Relaxed structures: Pd4Ag2Hg

In Pd4Ag2Hg, every Hg atom was replaced by Li, Zn, Cd or Au. Each began in the structure of Pd4Ag2Hg, and the atoms and the lattice relaxed within its symmetry.

Pd4Ag2Hg (Immm), relaxed in r2SCAN-L (VASP):
{"group": "Immm", "cell": {"a": 2.96, "b": 3.868, "c": 20.452}, "sites": [["Ag", "4i", 0, 0, 0.1461], ["Hg", "2a", 0, 0, 0], ["Pd", "4i", 0, 0, 0.2842], ["Pd", "4i", 0, 0, 0.4263]]}

Pd4LiAg2 (Immm), relaxed in PBEsol (our DFT code):
{"group": "Immm", "cell": {"a": 2.749, "b": 3.943, "c": 19.229}, "sites": [["Ag", "4i", 0, 0, 0.1404], ["Li", "2a", 0, 0, 0], ["Pd", "4i", 0, 0, 0.2857], ["Pd", "4i", 0, 0, 0.4316]]}

Pd4LiAg2 (Immm), relaxed in HSE06 (our DFT code):
{"group": "Immm", "cell": {"a": 2.792, "b": 3.965, "c": 19.56}, "sites": [["Ag", "4i", 0, 0, 0.1411], ["Li", "2a", 0, 0, 0], ["Pd", "4i", 0, 0, 0.286], ["Pd", "4i", 0, 0, 0.432]]}

Pd4ZnAg2 (Immm), relaxed in PBEsol (our DFT code):
{"group": "Immm", "cell": {"a": 2.835, "b": 3.705, "c": 19.895}, "sites": [["Ag", "4i", 0, 0, 0.1418], ["Pd", "4i", 0, 0, 0.2854], ["Pd", "4i", 0, 0, 0.4329], ["Zn", "2a", 0, 0, 0]]}

Pd4ZnAg2 (Immm), relaxed in HSE06 (our DFT code):
{"group": "Immm", "cell": {"a": 2.975, "b": 3.469, "c": 21.106}, "sites": [["Ag", "4i", 0, 0, 0.142], ["Pd", "4i", 0, 0, 0.2857], ["Pd", "4i", 0, 0, 0.4348], ["Zn", "2a", 0, 0, 0]]}

Pd4CdAg2 (Immm), relaxed in PBEsol (our DFT code):
{"group": "Immm", "cell": {"a": 2.865, "b": 3.84, "c": 19.896}, "sites": [["Ag", "4i", 0, 0, 0.1451], ["Cd", "2a", 0, 0, 0], ["Pd", "4i", 0, 0, 0.2847], ["Pd", "4i", 0, 0, 0.4276]]}

Pd4CdAg2 (Immm), relaxed in HSE06 (our DFT code):
{"group": "Immm", "cell": {"a": 2.973, "b": 3.758, "c": 20.436}, "sites": [["Ag", "4i", 0, 0, 0.1455], ["Cd", "2a", 0, 0, 0], ["Pd", "4i", 0, 0, 0.2847], ["Pd", "4i", 0, 0, 0.4281]]}

Pd4Ag2Au (Immm), relaxed in PBEsol (our DFT code):
{"group": "Immm", "cell": {"a": 2.774, "b": 3.977, "c": 19.586}, "sites": [["Ag", "4i", 0, 0, 0.1439], ["Au", "2a", 0, 0, 0], ["Pd", "4i", 0, 0, 0.2846], ["Pd", "4i", 0, 0, 0.4281]]}

Pd4Ag2Au (Immm), relaxed in r2SCAN-L (VASP):
{"group": "Immm", "cell": {"a": 2.829, "b": 4.038, "c": 19.971}, "sites": [["Ag", "4i", 0, 0, 0.1442], ["Au", "2a", 0, 0, 0], ["Pd", "4i", 0, 0, 0.2846], ["Pd", "4i", 0, 0, 0.428]]}

Pd4Ag2Au (Immm), relaxed in HSE06 (our DFT code):
{"group": "Immm", "cell": {"a": 2.803, "b": 4.035, "c": 19.831}, "sites": [["Ag", "4i", 0, 0, 0.144], ["Au", "2a", 0, 0, 0], ["Pd", "4i", 0, 0, 0.2848], ["Pd", "4i", 0, 0, 0.4286]]}

Pd4ZnAg2 (Immm), held on the lattice of Pd4Ag2Hg, relaxed in r2SCAN (our DFT code):
{"group": "Immm", "cell": {"a": 2.936, "b": 3.827, "c": 20.28}, "sites": [["Ag", "4i", 0, 0, 0.1421], ["Pd", "4i", 0, 0, 0.2851], ["Pd", "4i", 0, 0, 0.4332], ["Zn", "2a", 0, 0, 0]]}

Pd4ZnAg2 (Immm), held on the lattice of Pd4Ag2Hg, relaxed in PBEsol (our DFT code):
{"group": "Immm", "cell": {"a": 2.883, "b": 3.838, "c": 19.97}, "sites": [["Ag", "4i", 0, 0, 0.1421], ["Pd", "4i", 0, 0, 0.2852], ["Pd", "4i", 0, 0, 0.4325], ["Zn", "2a", 0, 0, 0]]}

Pd4ZnAg2 (Immm), held on the lattice of Pd4Ag2Hg, relaxed in HSE06 (our DFT code):
{"group": "Immm", "cell": {"a": 2.978, "b": 3.779, "c": 20.443}, "sites": [["Ag", "4i", 0, 0, 0.1427], ["Pd", "4i", 0, 0, 0.2852], ["Pd", "4i", 0, 0, 0.4333], ["Zn", "2a", 0, 0, 0]]}
